Crystal record: MnCo3 (Cmmm)

MnCo3 was derived from MnFe3 (Cmmm; itself made from Fe by substitution) by replacing Fe by Co.

How was it computed?
The geometry is from PBE (420 eV cutoff) under symmetry constraints. Single-point runs followed with r2SCAN.

Computing times, on virtual CPUs of a shared Intel Xeon (Granite Rapids) server
Method | k-points | One run
PBE | 17×17×5 | 2.4 min on 2 CPUs
r2SCAN | 17×17×5 | 93 s on 4 CPUs
One run is the wall time to compute the 4-atom cell from scratch, at fixed geometry with those k-points, plus any analysis of its bands, orbitals and charges, which differs between methods.

A machine-learned potential finds that this structure, once disturbed, distorts and gains at least 20 meV per atom. The density of states is a broadened average over interpolated bands, and can be 20% or more from the value at the Fermi level itself. The formation energy's elemental references include antiferromagnetic fcc Mn. The Fermi velocity is from interpolated bands, which at times puts it 10 to 20% too low. Bulk MnCo3 was computed with parallel spins. At its relaxed geometry under PBE, the lower of two antiparallel starts ends about 45 meV per magnetic atom higher, and no other order was tried.

Where are the atoms?
The crystal is orthorhombic (Cmmm). Its primitive cell in JSON:
{"lattice_angstrom": [[1.3885, -2.0261, 0.0], [1.3885, 2.0261, 0.0], [0.0, 0.0, 8.0636]], "species": ["Mn", "Co", "Co", "Co"], "fractional": [[0.5, 0.5, 0.5], [0.0, 0.0, 0.2487], [0.0, 0.0, 0.7513], [0.5, 0.5, 0.0]]}

What does the calculation predict?
Property | Method and value
Formation energy (eV/atom) | PBE gives 0.112
Spin moment per atom (μB) | PBE gives 1.90, r2SCAN gives 2.22
Volume per atom (Å³) | PBE gives 11.34
Density of states at E_F (states/eV per atom) | PBE gives 1.55, r2SCAN gives 0.74
Mean Fermi velocity (10⁵ m/s) | PBE gives 2.2, r2SCAN gives 3.7

It has no band gap in PBE, and the states at the Fermi level are mainly Co d and Mn d. The machine-learned potential SevenNet-0 has no result, as it relaxes the parent to another structure.

What has been measured?
A sample of this composition has been made, with a cell that fits Im-3m (quoted by Kunimatsu et al., 2020).

What is known of its stability?
In PBE it is unstable against its elements.